Relaxed structures: K2CaHfSe4

In K2CaHfSe4, one K atom in 8 (site 2 of 2) was replaced by Rb or Sr. All runs used one cell of 32 atoms, in which the atoms and the lattice relaxed.

Rb substituting for K (site 2 of 2) in K2CaHfSe4 (P2/m), 1 in 8, relaxed in r2SCAN (VASP):
{"group": "C2/m", "cell": {"a": 14.425, "b": 16.324, "c": 9.059, "beta": 122.75}, "sites": [["Ca", "2c", 0, 0, 0.5], ["Ca", "2d", 0, 0.5, 0.5], ["Ca", "4h", 0, 0.2514, 0.5], ["Hf", "8j", 0.2493, 0.3748, 0.4976], ["K", "2b", 0, 0.5, 0], ["K", "4g", 0, 0.2495, 0], ["K", "8j", 0.2495, 0.3748, 0], ["Rb", "2a", 0, 0, 0], ["Se", "4i", 0.2399, 0.5, 0.6918], ["Se", "4i", 0.2427, 0, 0.6987], ["Se", "8j", 0.0296, 0.3751, 0.2968], ["Se", "8j", 0.0316, 0.1264, 0.3037], ["Se", "8j", 0.2429, 0.2509, 0.6976]]}

Rb substituting for K (site 2 of 2) in K2CaHfSe4 (P2/m), 1 in 8, relaxed in PBEsol (GPAW):
{"group": "C2/m", "cell": {"a": 14.275, "b": 16.133, "c": 8.975, "beta": 122.75}, "sites": [["Ca", "2c", 0, 0, 0.5], ["Ca", "2d", 0, 0.5, 0.5], ["Ca", "4h", 0, 0.2515, 0.5], ["Hf", "8j", 0.2494, 0.3748, 0.4977], ["K", "2b", 0, 0.5, 0], ["K", "4g", 0, 0.2496, 0], ["K", "8j", 0.2496, 0.3748, 0], ["Rb", "2a", 0, 0, 0], ["Se", "4i", 0.2402, 0.5, 0.6935], ["Se", "4i", 0.2428, 0, 0.7001], ["Se", "8j", 0.0283, 0.3751, 0.295], ["Se", "8j", 0.0301, 0.1264, 0.3017], ["Se", "8j", 0.2431, 0.2509, 0.6991]]}

Sr substituting for K (site 2 of 2) in K2CaHfSe4 (P2/m), 1 in 8, relaxed in r2SCAN (VASP):
{"group": "C2/m", "cell": {"a": 14.497, "b": 16.299, "c": 8.935, "beta": 123.62}, "sites": [["Ca", "2c", 0, 0, 0.5], ["Ca", "2d", 0, 0.5, 0.5], ["Ca", "4h", 0, 0.2484, 0.5], ["Hf", "8j", 0.2493, 0.3743, 0.5005], ["K", "2b", 0, 0.5, 0], ["K", "4g", 0, 0.2542, 0], ["K", "8j", 0.2452, 0.3738, 0.9985], ["Se", "4i", 0.2421, 0, 0.6958], ["Se", "4i", 0.2474, 0.5, 0.7107], ["Se", "8j", 0.0244, 0.1233, 0.2845], ["Se", "8j", 0.0305, 0.3754, 0.3009], ["Se", "8j", 0.2423, 0.2483, 0.6989], ["Sr", "2a", 0, 0, 0]]}

Sr substituting for K (site 2 of 2) in K2CaHfSe4 (P2/m), 1 in 8, relaxed in PBEsol (GPAW):
{"group": "C2/m", "cell": {"a": 14.348, "b": 16.097, "c": 8.856, "beta": 123.62}, "sites": [["Ca", "2c", 0, 0, 0.5], ["Ca", "2d", 0, 0.5, 0.5], ["Ca", "4h", 0, 0.2484, 0.5], ["Hf", "8j", 0.2496, 0.3744, 0.5008], ["K", "2b", 0, 0.5, 0], ["K", "4g", 0, 0.2541, 0], ["K", "8j", 0.2455, 0.3739, 0.9986], ["Se", "4i", 0.2422, 0, 0.6976], ["Se", "4i", 0.2475, 0.5, 0.7118], ["Se", "8j", 0.0234, 0.1234, 0.2833], ["Se", "8j", 0.0292, 0.3754, 0.2993], ["Se", "8j", 0.2424, 0.2484, 0.7006], ["Sr", "2a", 0, 0, 0]]}
